Relaxed structures: SrMoF6

One point defect at a time was put into SrMoF6: F interstitial; Sr interstitial; Li interstitial. The perfect cell has 24 atoms. Its lattice was held, and the atoms relaxed.

SrMoF6 (P312), spin-polarized, relaxed in r2SCAN+D3(BJ)-ATM:
{"group": "P312", "cell": {"a": 5.344, "c": 5.368}, "sites": [["F", "6l", 0.3752, 0.0423, 0.7218], ["Mo", "1f", "2/3", "1/3", 0.5], ["Sr", "1a", 0, 0, 0]]}

A neutral F interstitial in SrMoF6 (P312), 24-atom cell, spin-polarized, relaxed in r2SCAN (doubtful: the result may have an error that comes from the set-up or the analysis):
25
Lattice="-5.3916 0 5.3537 2.6958 -4.6693 5.3537 2.6958 4.6693 5.3537" pbc="T T T"
F 0.802 1.738 3.807
F 1.092 -1.682 3.971
F -1.841 -0.33 4.007
Sr 2.394 -4.467 5.308
Sr 0.043 0.061 5.401
F -1.239 -1.374 6.797
F -0.941 1.841 6.83
F -3.791 -0.272 6.933
F 1.408 3.145 6.935
F 1.876 -0.116 6.996
F 1.702 -2.908 7.134
Mo -2.806 -1.546 7.988
Mo 2.701 -1.515 8.078
Mo -0.077 3.068 8.168
F -1.975 -2.966 9.003
F 0.993 -1.684 9.017
F -1.997 -0.297 9.223
F 0.534 1.579 9.224
F -1.573 3.2 9.384
F 2.801 -0.417 9.792
Sr -0.007 -0.307 10.848
F -1.685 -1.976 11.722
F -0.742 1.76 12.125
F 1.803 -0.173 12.51
F -1.018 -0.55 13.435

A neutral F interstitial in SrMoF6 (P312), 24-atom cell, spin-polarized, relaxed in PBEsol (doubtful: the result may have an error that comes from the set-up or the analysis):
25
Lattice="-5.4385 0 5.2853 2.7193 -4.7099 5.2853 2.7193 4.7099 5.2853" pbc="T T T"
F 0.79 1.775 3.815
F 1.094 -1.632 3.868
F -1.878 -0.354 3.972
Sr 0.044 0.062 5.332
F -1.279 -1.397 6.696
F -3.788 -0.279 6.782
F 1.901 -0.145 6.849
F -0.894 1.811 6.796
F 1.405 3.169 6.858
F 1.755 -2.938 7.031
Mo -2.842 -1.554 7.864
Mo 2.74 -1.52 7.976
Mo -0.078 3.08 8.086
F -2.05 -2.967 8.912
F 1.018 -1.66 8.916
F -2.032 -0.309 9.096
F 0.547 1.623 9.167
F -1.576 3.211 9.287
F 2.848 -0.395 9.661
Sr 5.115 0.167 10.517
Sr -0.054 -0.31 10.718
F -1.667 -1.992 11.58
F -0.757 1.798 11.941
F 1.804 -0.24 12.33
F -1.003 -0.537 13.261

A neutral F interstitial in SrMoF6 (P312), 24-atom cell, spin-polarized, relaxed in r2SCAN+D3(BJ)-ATM (doubtful: the result may have an error that comes from the set-up or the analysis):
25
Lattice="-5.3439 0 5.3682 2.6719 -4.6279 5.3682 2.6719 4.6279 5.3682" pbc="T T T"
F 0.81 1.704 3.795
F 1.086 -1.709 4.006
F -1.806 -0.329 4.005
Sr 2.373 -4.414 5.324
Sr 0.056 0.068 5.416
F -1.221 -1.345 6.827
F -0.968 1.85 6.827
F 1.406 3.094 6.936
F -3.771 -0.258 6.975
F 1.851 -0.093 7.038
F 1.657 -2.881 7.147
Mo -2.779 -1.535 8.023
Mo 2.669 -1.507 8.1
Mo -0.078 3.044 8.178
F -1.92 -2.941 9.031
F 0.971 -1.697 9.048
F 0.533 1.546 9.225
F -1.994 -0.275 9.264
F -1.561 3.175 9.41
F 2.765 -0.417 9.82
Sr 0.007 -0.31 10.875
F -1.678 -1.965 11.752
F -0.734 1.742 12.159
F 1.805 -0.137 12.539
F -1.007 -0.544 13.472

A neutral Li interstitial in SrMoF6 (P312), 24-atom cell, spin-polarized, relaxed in r2SCAN:
25
Lattice="-5.3916 0 5.3537 2.6958 -4.6693 5.3537 2.6958 4.6693 5.3537" pbc="T T T"
F -1.88 0.05 3.85
F 0.793 1.7 3.814
F 1.26 -1.49 3.92
Sr 0.015 0.039 5.39
F -3.383 -0.193 6.796
F -0.68 1.833 6.796
F 1.91 -0.184 6.892
F 1.663 3.24 6.894
F 1.81 -2.928 6.965
F -0.91 -1.64 6.966
Mo -2.594 -1.528 8.058
Mo 2.75 -1.526 8.058
Mo 0.08 3.184 8.058
Li 0.078 -3.069 8.164
F -1.632 -2.933 9.204
F 1.051 -1.657 9.204
F -1.712 -0.167 9.165
F -1.539 3.267 9.166
F 3.551 -0.213 9.275
F 0.817 1.833 9.275
Sr -2.589 -4.568 10.744
Sr 0.114 -0.01 10.744
F -1.091 -1.509 12.15
F -0.641 1.744 12.246
F 2.031 0.03 12.319

A neutral Li interstitial in SrMoF6 (P312), 24-atom cell, spin-polarized, relaxed in PBEsol:
25
Lattice="-5.4385 0 5.2853 2.7193 -4.7099 5.2853 2.7193 4.7099 5.2853" pbc="T T T"
F -1.894 0.039 3.799
F 0.767 1.728 3.782
F 1.286 -1.484 3.879
Sr 0.025 0.032 5.314
F -3.452 -0.231 6.727
F -0.635 1.835 6.726
F 1.908 -0.209 6.8
F 1.664 3.293 6.798
F 1.836 -2.949 6.858
F -0.927 -1.647 6.858
Li 0.079 -3.096 8.032
Mo -2.612 -1.548 7.954
Mo 2.766 -1.54 7.954
Mo 0.084 3.219 7.954
F -1.657 -2.955 9.084
F 1.069 -1.663 9.083
F -1.724 -0.203 9.068
F -1.524 3.315 9.069
F 3.594 -0.238 9.163
F 0.8 1.855 9.166
Sr -2.623 -4.613 10.599
Sr 0.117 0.003 10.599
F -1.112 -1.469 12.014
F 2.047 0.018 12.143
F -0.618 1.756 12.083

A neutral Li interstitial in SrMoF6 (P312), 24-atom cell, spin-polarized, relaxed in r2SCAN+D3(BJ)-ATM:
25
Lattice="-5.3439 0 5.3682 2.6719 -4.6279 5.3682 2.6719 4.6279 5.3682" pbc="T T T"
F 0.807 1.688 3.829
F 1.228 -1.487 3.927
F -1.862 0.05 3.862
Sr 0.016 0.041 5.407
F -3.334 -0.167 6.807
F -0.703 1.817 6.811
F 1.909 -0.165 6.907
F 1.653 3.19 6.907
F 1.793 -2.911 6.99
F -0.893 -1.626 6.989
Mo -2.579 -1.507 8.079
Mo 2.735 -1.508 8.08
Mo 0.078 3.145 8.081
Li 0.08 -3.042 8.182
F -1.622 -2.908 9.229
F 1.042 -1.64 9.23
F -1.71 -0.149 9.197
F -1.534 3.215 9.199
F 3.515 -0.186 9.299
F 0.831 1.807 9.298
Sr -2.566 -4.532 10.774
Sr 0.112 -0.009 10.774
F -1.068 -1.52 12.178
F -0.656 1.734 12.273
F 2.007 0.034 12.359
